Relaxed structures: VO

In VO, one V atom in 16 was replaced by Mo or Sn. All runs used one cell of 32 atoms, in which the atoms and the lattice relaxed.

VO (Fm-3m), spin-polarized, relaxed in PBEsol (VASP):
{"group": "Fm-3m", "cell": {"a": 4.191}, "sites": [["O", "4b", 0, 0, 0.5], ["V", "4a", 0, 0, 0]]}

Mo substituting for V in VO (Fm-3m), 1 in 16, spin-polarized, relaxed in PBEsol (VASP):
{"group": "I4/mmm", "cell": {"a": 8.418, "c": 8.394}, "sites": [["Mo", "2a", 0, 0, 0], ["O", "4d", 0, 0.5, 0.25], ["O", "4e", 0, 0, 0.2567], ["O", "8f", 0.25, 0.25, 0.25], ["O", "8i", 0, 0.2583, 0], ["O", "8j", 0, 0.2508, 0.5], ["V", "2b", 0, 0, 0.5], ["V", "4c", 0, 0.5, 0], ["V", "8h", 0.2494, 0.2494, 0], ["V", "16n", 0, 0.2491, 0.249]]}

Sn substituting for V in VO (Fm-3m), 1 in 16, spin-polarized, relaxed in PBEsol (VASP):
{"group": "I4/mmm", "cell": {"a": 8.537, "c": 8.507}, "sites": [["O", "4d", 0, 0.5, 0.25], ["O", "4e", 0, 0, 0.2716], ["O", "8f", 0.25, 0.25, 0.25], ["O", "8i", 0, 0.2743, 0], ["O", "8j", 0, 0.2512, 0.5], ["Sn", "2a", 0, 0, 0], ["V", "2b", 0, 0, 0.5], ["V", "4c", 0, 0.5, 0], ["V", "8h", 0.2485, 0.2485, 0.5], ["V", "16n", 0, 0.2525, 0.2509]]}
